Relaxed structures: HfZrSi2O8

Biaxial strain was applied to HfZrSi2O8 in the (110) plane. Positive strain is tensile. The atoms and the rest of the lattice relaxed, so that the only stress is the imposed one.

HfZrSi2O8 (I-4m2), -2% biaxial strain in the (110) plane, relaxed in PBEsol (VASP):
{"group": "F222", "cell": {"a": 5.854, "b": 9.132, "c": 9.542}, "sites": [["Hf", "4a", 0, 0, 0], ["O", "16k", 0.069, 0.1561, 0.1576], ["O", "16k", 0.1833, 0.093, 0.5912], ["Si", "4b", 0, 0, 0.5], ["Si", "4c", 0.25, 0.25, 0.25], ["Zr", "4d", 0.25, 0.25, 0.75]]}

HfZrSi2O8 (I-4m2), -1% biaxial strain in the (110) plane, relaxed in PBEsol (VASP):
{"group": "F222", "cell": {"a": 5.914, "b": 9.226, "c": 9.43}, "sites": [["Hf", "4a", 0, 0, 0], ["O", "16k", 0.0691, 0.1566, 0.1573], ["O", "16k", 0.1832, 0.0924, 0.5916], ["Si", "4b", 0, 0, 0.5], ["Si", "4c", 0.25, 0.25, 0.25], ["Zr", "4d", 0.25, 0.25, 0.75]]}

HfZrSi2O8 (I-4m2), +1% biaxial strain in the (110) plane, relaxed in PBEsol (VASP):
{"group": "F222", "cell": {"a": 6.033, "b": 9.209, "c": 9.412}, "sites": [["Hf", "4a", 0, 0, 0], ["O", "16k", 0.0696, 0.1568, 0.8427], ["O", "16k", 0.1826, 0.0922, 0.4084], ["Si", "4b", 0, 0, 0.5], ["Si", "4d", 0.25, 0.25, 0.75], ["Zr", "4c", 0.25, 0.25, 0.25]]}

HfZrSi2O8 (I-4m2), +2% biaxial strain in the (110) plane, relaxed in PBEsol (VASP):
{"group": "F222", "cell": {"a": 6.093, "b": 9.1, "c": 9.505}, "sites": [["Hf", "4a", 0, 0, 0], ["O", "16k", 0.0699, 0.1567, 0.8426], ["O", "16k", 0.1821, 0.0923, 0.4085], ["Si", "4b", 0, 0, 0.5], ["Si", "4d", 0.25, 0.25, 0.75], ["Zr", "4c", 0.25, 0.25, 0.25]]}

HfZrSi2O8 (I-4m2), +2% biaxial strain in the (110) plane, other dimensions held, relaxed in PBEsol (VASP):
{"group": "F222", "cell": {"a": 6.093, "b": 9.319, "c": 9.505}, "sites": [["Hf", "4a", 0, 0, 0], ["O", "16k", 0.0693, 0.1574, 0.8422], ["O", "16k", 0.1828, 0.0916, 0.4088], ["Si", "4b", 0, 0, 0.5], ["Si", "4d", 0.25, 0.25, 0.75], ["Zr", "4c", 0.25, 0.25, 0.25]]}
